Relaxed structures: Cd3SSeTe

Films of Cd3SSeTe with (010) faces were cut to different thicknesses. Each has the bulk's composition, and bare surfaces. Indices refer to the conventional cell of the ordered crystal (Cm). The in-plane lattice was held at the bulk's, and all atoms relaxed.

Cd3SSeTe (Cm), relaxed in PBEsol (VASP):
{"group": "Cm", "cell": {"a": 14.394, "b": 4.343, "c": 6.115, "beta": 115.12}, "sites": [["Cd", "2a", 0.0055, 0, 0.0352], ["Cd", "2a", 0.174, 0.5, 0.6497], ["Cd", "2a", 0.3205, 0, 0.316], ["S", "2a", 0.1688, 0, 0.4223], ["Se", "2a", 0.3306, 0.5, 0.08], ["Te", "2a", 0.0006, 0.5, 0.7468]]}

The (010) surface of Cd3SSeTe (Cm), 4.3 Å film, relaxed in PBEsol (VASP):
12
Lattice="13.0332 0.0004 0 -0.0024 6.1148 0 0 0 15.1651" pbc="T T F"
Te 0.031 4.349 5.984
Se 8.62 4.363 6.299
S 4.377 4.359 6.54
Cd 10.802 3.233 7.118
Cd 2.259 3.271 7.223
Cd 6.485 3.357 7.385
Cd 13.003 0.3 7.78
Cd 8.776 0.214 7.942
Cd 4.287 0.176 8.047
S 10.894 1.302 8.625
Se 2.105 1.305 8.866
Te 6.549 1.291 9.181

The (010) surface of Cd3SSeTe (Cm), 6.5 Å film, relaxed in PBEsol (VASP):
18
Lattice="13.0332 0.0004 0 -0.0024 6.1148 0 0 0 17.3302" pbc="T T F"
Te 13.01 4.586 6.183
Se 8.735 4.576 6.336
S 4.318 4.563 6.453
Cd 2.273 3.279 6.94
Cd 6.478 3.474 6.899
Cd 10.796 3.156 6.973
Se 2.157 1.322 8.665
Te 6.53 1.338 8.665
S 10.858 1.314 8.665
Cd 4.257 5.795 8.665
Cd 8.836 5.831 8.665
Cd 12.962 5.927 8.665
Cd 10.796 3.156 10.357
Cd 2.273 3.279 10.39
Cd 6.478 3.474 10.431
S 4.318 4.563 10.877
Se 8.735 4.576 10.994
Te 13.01 4.586 11.148

The (010) surface of Cd3SSeTe (Cm), 8.7 Å film, relaxed in PBEsol (VASP):
24
Lattice="13.0332 0.0004 0 -0.0024 6.1148 0 0 0 19.4952" pbc="T T F"
Te 13.022 4.536 6.072
Se 8.719 4.564 6.292
S 4.323 4.555 6.458
Cd 6.483 3.512 7.026
Cd 2.265 3.337 7.067
Cd 10.8 3.253 7.095
Cd 12.968 6.108 8.371
Cd 8.827 5.96 8.495
Cd 4.262 5.863 8.579
S 10.852 1.386 8.733
Se 2.179 1.383 8.767
Te 6.515 1.406 8.799
Se 8.694 4.441 10.728
Te -0.002 4.464 10.696
S 4.335 4.443 10.762
Cd 10.78 2.806 10.916
Cd 2.312 2.902 11
Cd 6.453 3.051 11.124
Cd 4.284 0.195 12.4
Cd 8.782 0.28 12.428
Cd 13 0.455 12.469
S 10.841 1.498 13.038
Se 2.204 1.507 13.203
Te 6.506 1.478 13.424
